Computed properties of In4GaAs3Sb2 (Imm2)

The starting structure is that of InAs (Fm-3m), with 2/5 of the As replaced by Sb and 1/5 of the In replaced by Ga in one ordered arrangement.

We optimised the atoms and lattice with plane-wave r2SCAN in VASP, keeping the symmetry. We then ran the hybrid HSE06 (VASP) on the result.

Computing times, on virtual CPUs of a shared Intel Xeon server
Method | k-points | One run
r2SCAN (VASP) | 8×8×8 | not given
r2SCAN (GPAW) | 8×8×8 | 40 min on 8 CPUs
OFR2 (VASP) | 8×8×8 | not given
HSE06 (VASP) | 8×8×8 | not given
One run is the wall time to compute the 10-atom cell from scratch, at fixed geometry with those k-points, plus any analysis of its bands, orbitals and charges, which differs between methods. HSE06 (VASP) takes its exact exchange from every second k-point along each axis.

A machine-learned potential finds that this structure, once disturbed, distorts and gains at least 12 meV per atom. HSE06 tends to make a metal's bands too wide and its moments too large, so a GGA is often nearer to measurement. The density of states is a broadened average over interpolated bands, and can be 20% or more from the value at the Fermi level itself. The k-mesh alone can make changes of about 3% in the density of states, so its trend here is hardly resolved.

The crystal is orthorhombic (Imm2). Its primitive cell in JSON:
{"lattice_angstrom": [[0.0, -3.9735, 0.0], [0.0, 0.0, 5.8389], [-10.4886, 1.9868, -2.9195]], "species": ["Ga", "As", "As", "As", "In", "In", "In", "In", "Sb", "Sb"], "fractional": [[0.409, 0.909, 0.8181], [0.9915, 0.9915, 0.983], [0.4049, 0.4049, 0.8098], [0.5954, 0.5954, 0.1908], [0.9995, 0.4995, 0.9989], [0.8132, 0.3132, 0.6264], [0.1902, 0.6902, 0.3804], [0.5891, 0.0891, 0.1782], [0.8061, 0.8061, 0.6122], [0.201, 0.201, 0.402]]}

Formation energy (eV/atom): r2SCAN gives −0.063
Volume per atom (Å³): r2SCAN gives 24.33
Density of states at E_F (states/eV per atom): r2SCAN gives 0.52, HSE06 gives 0.44

It has no band gap in r2SCAN, and the states at the Fermi level are mainly As p and Sb p. It has none in HSE06 either.

At 0 K, the machine-learned potential PET-OMat-S finds it unstable, with imaginary vibration at the zone centre (down to 97i cm⁻¹).